Relaxed structures: CuFeSb

The outermost plane of Cu on both faces of a (11-20) film of CuFeSb was replaced by Pd, Ag or Au. The film has 24 atoms in its cell. They relaxed, at the in-plane lattice that an earlier step gave it.

A (11-20) film of CuFeSb, about 8 Å thick, spin-polarized, relaxed in PBEsol:
24
Lattice="7.0231 -0.0007 0 -2.3472 6.6301 0 0 0 19.0899" pbc="T T F"
Sb 3.241 4.775 6.303
Sb 1.115 1.674 6.414
Fe -1.167 3.341 6.537
Cu 5.735 0.717 6.58
Fe -1.434 5.724 6.65
Cu 1.026 6.497 6.69
Cu 2.155 3.277 8.362
Sb 4.262 1.56 8.51
Fe -0.277 2.423 8.509
Cu 4.514 4.148 8.534
Fe 0.02 0.02 8.565
Sb 0.069 4.994 8.593
Sb 1.242 1.679 10.497
Fe -1.153 3.335 10.525
Cu 5.687 0.833 10.556
Sb 3.088 4.876 10.579
Fe -1.45 5.738 10.581
Cu 0.982 6.592 10.728
Fe -0.26 2.409 12.44
Cu 2.2 3.182 12.399
Cu 4.562 4.032 12.509
Fe 0.007 0.026 12.553
Sb -0.059 4.989 12.676
Sb 4.415 1.46 12.787

A (11-20) film of CuFeSb, about 8 Å thick, spin-polarized, relaxed in r2SCAN:
24
Lattice="7.0231 -0.0007 0 -2.3472 6.6301 0 0 0 19.0899" pbc="T T F"
Sb 3.319 4.776 6.148
Sb 1.043 1.813 6.196
Fe 5.763 3.329 6.383
Cu 5.752 0.719 6.52
Fe -1.349 5.853 6.549
Cu 1.155 6.344 6.688
Cu 2.158 3.29 8.232
Fe -0.249 2.415 8.439
Sb 4.258 1.52 8.498
Cu 4.498 4.123 8.461
Sb 0.036 4.996 8.595
Fe 4.576 6.6 8.566
Sb 1.209 1.681 10.495
Fe 5.75 3.285 10.524
Cu 5.672 0.808 10.628
Sb 3.085 4.835 10.592
Fe -1.422 5.731 10.651
Cu 0.984 6.605 10.858
Cu 2.329 3.029 12.401
Fe -0.176 2.538 12.541
Cu 4.578 4.034 12.57
Fe 6.936 0.014 12.707
Sb 4.492 1.461 12.942
Sb -0.13 5.128 12.894

A (11-20) film of CuFeSb, about 8 Å thick, with Pd for the outermost Cu, spin-polarized, relaxed in PBEsol:
24
Lattice="7.0231 -0.0007 0 -2.3472 6.6301 0 0 0 19.4877" pbc="T T F"
Sb 3.148 4.792 6.506
Pd 5.784 0.84 6.631
Sb 1.255 1.67 6.674
Fe -1.075 3.403 6.72
Fe -1.516 5.684 6.819
Pd 0.948 6.431 6.853
Cu 2.166 3.3 8.633
Sb 4.294 1.528 8.71
Fe -0.253 2.42 8.716
Cu 4.503 4.111 8.697
Sb 0.028 4.974 8.81
Fe 4.654 6.626 8.759
Sb 1.202 1.659 10.677
Fe 5.828 3.311 10.729
Cu 5.677 0.796 10.79
Sb 3.12 4.843 10.777
Fe -1.426 5.735 10.772
Cu 0.993 6.615 10.854
Pd 2.121 3.116 12.635
Fe -0.342 2.369 12.669
Fe 0.099 0.088 12.768
Sb 0.081 4.985 12.813
Pd 4.61 4.155 12.857
Sb 4.322 1.477 12.982

A (11-20) film of CuFeSb, about 8 Å thick, with Pd for the outermost Cu, spin-polarized, relaxed in r2SCAN (doubtful):
24
Lattice="7.0231 -0.0007 0 -2.3472 6.6301 0 0 0 19.4877" pbc="T T F"
Sb 3.172 4.73 6.373
Sb 1.215 1.785 6.481
Pd 5.778 0.772 6.63
Fe 5.841 3.319 6.587
Fe -1.485 5.729 6.611
Pd 0.904 6.485 6.822
Cu 2.198 3.291 8.549
Cu 4.528 4.117 8.642
Sb 4.305 1.529 8.734
Fe -0.204 2.425 8.666
Fe 4.654 6.608 8.733
Sb 0.053 4.988 8.78
Sb 1.226 1.673 10.707
Cu 5.701 0.802 10.846
Fe 5.828 3.293 10.754
Sb 3.132 4.844 10.754
Fe -1.378 5.74 10.821
Cu 1.025 6.607 10.938
Pd 2.078 3.17 12.665
Fe 7.015 0.004 12.901
Fe -0.311 2.414 12.877
Pd 4.604 4.087 12.858
Sb 0.041 5.101 13.007
Sb 4.346 1.415 13.115

A (11-20) film of CuFeSb, about 8 Å thick, with Ag for the outermost Cu, spin-polarized, relaxed in PBEsol:
24
Lattice="7.0231 -0.0007 0 -2.3472 6.6301 0 0 0 19.4877" pbc="T T F"
Ag 1 5.208 6.1
Sb 3.593 4.372 6.188
Ag 5.425 0.516 6.53
Sb 0.954 1.832 6.663
Fe -1.054 3.509 6.755
Fe -1.454 5.89 6.797
Cu 2.165 3.469 8.479
Fe -0.007 0.282 8.749
Sb 4.306 1.755 8.743
Cu 4.527 4.375 8.679
Fe -0.286 2.675 8.783
Sb 0.091 5.268 8.795
Sb 1.265 1.953 10.692
Fe -1.18 3.597 10.738
Sb 3.132 5.07 10.745
Fe -1.46 5.99 10.705
Cu 5.701 1.06 10.809
Cu 3.338 0.154 11.009
Fe 0.12 0.194 12.733
Fe -0.28 2.575 12.691
Sb -0.219 5.147 12.825
Ag 4.252 3.831 12.958
Sb 4.766 1.057 13.3
Ag 2.174 1.893 13.387

A (11-20) film of CuFeSb, about 8 Å thick, with Ag for the outermost Cu, spin-polarized, relaxed in r2SCAN (doubtful):
24
Lattice="7.0231 -0.0007 0 -2.3472 6.6301 0 0 0 19.4877" pbc="T T F"
Sb 3.618 4.5 6.038
Ag 1.035 5.269 5.97
Ag 5.472 0.636 6.521
Sb 1.052 1.945 6.481
Fe -1.05 3.541 6.556
Fe -1.374 5.969 6.687
Cu 2.147 3.436 8.48
Cu 4.504 4.272 8.573
Fe -0.299 2.576 8.669
Fe 6.917 0.14 8.755
Sb 4.241 1.673 8.827
Sb 0.022 5.193 8.771
Sb 1.196 1.878 10.716
Fe 5.743 3.455 10.733
Sb 3.067 4.988 10.66
Fe -1.472 5.891 10.819
Cu 5.677 0.957 10.915
Cu 3.32 0.121 11.008
Fe -0.2 2.654 12.8
Fe 0.123 0.226 12.932
Ag 4.298 3.951 12.967
Sb -0.122 5.26 13.007
Sb 4.791 1.185 13.45
Ag 2.209 1.954 13.518

A (11-20) film of CuFeSb, about 8 Å thick, with Au for the outermost Cu, spin-polarized, relaxed in PBEsol:
24
Lattice="7.0231 -0.0007 0 -2.3472 6.6301 0 0 0 19.4877" pbc="T T F"
Sb 3.569 4.428 6.19
Au 1.03 5.408 6.242
Sb 1.01 1.831 6.63
Au 5.503 0.581 6.662
Fe -0.977 3.568 6.651
Fe -1.423 5.894 6.787
Cu 2.126 3.462 8.474
Fe -0.366 2.589 8.699
Cu 4.521 4.29 8.654
Fe 0.026 0.193 8.769
Sb 4.214 1.699 8.795
Sb 0.027 5.206 8.864
Sb 1.201 1.891 10.623
Fe -1.148 3.508 10.718
Sb 3.04 5.014 10.692
Cu 5.694 0.975 10.833
Fe -1.539 5.904 10.789
Cu 3.3 0.147 11.014
Fe -0.249 2.579 12.7
Fe 0.197 0.253 12.837
Au 4.329 3.896 12.826
Sb -0.163 5.146 12.858
Au 2.204 2.093 13.246
Sb 4.743 1.113 13.298

A (11-20) film of CuFeSb, about 8 Å thick, with Au for the outermost Cu, spin-polarized, relaxed in r2SCAN:
24
Lattice="7.0231 -0.0007 0 -2.3472 6.6301 0 0 0 19.4877" pbc="T T F"
Sb 3.587 4.54 6.059
Au 1.047 5.42 6.118
Sb 1.079 1.939 6.458
Fe -0.998 3.571 6.465
Au 5.55 0.666 6.613
Fe -1.359 5.968 6.711
Cu 2.124 3.419 8.48
Fe -0.339 2.536 8.609
Cu 4.494 4.217 8.554
Fe 6.917 0.086 8.79
Sb 4.194 1.631 8.83
Sb -0.011 5.156 8.836
Sb 1.163 1.841 10.652
Fe 5.743 3.401 10.698
Sb 3.02 4.946 10.657
Cu 5.667 0.902 10.933
Fe -1.513 5.851 10.879
Cu 3.297 0.104 11.008
Fe -0.186 2.653 12.777
Au 4.377 3.981 12.874
Fe 0.175 0.256 13.023
Sb -0.095 5.254 13.029
Sb 4.76 1.225 13.429
Au 2.221 2.105 13.369
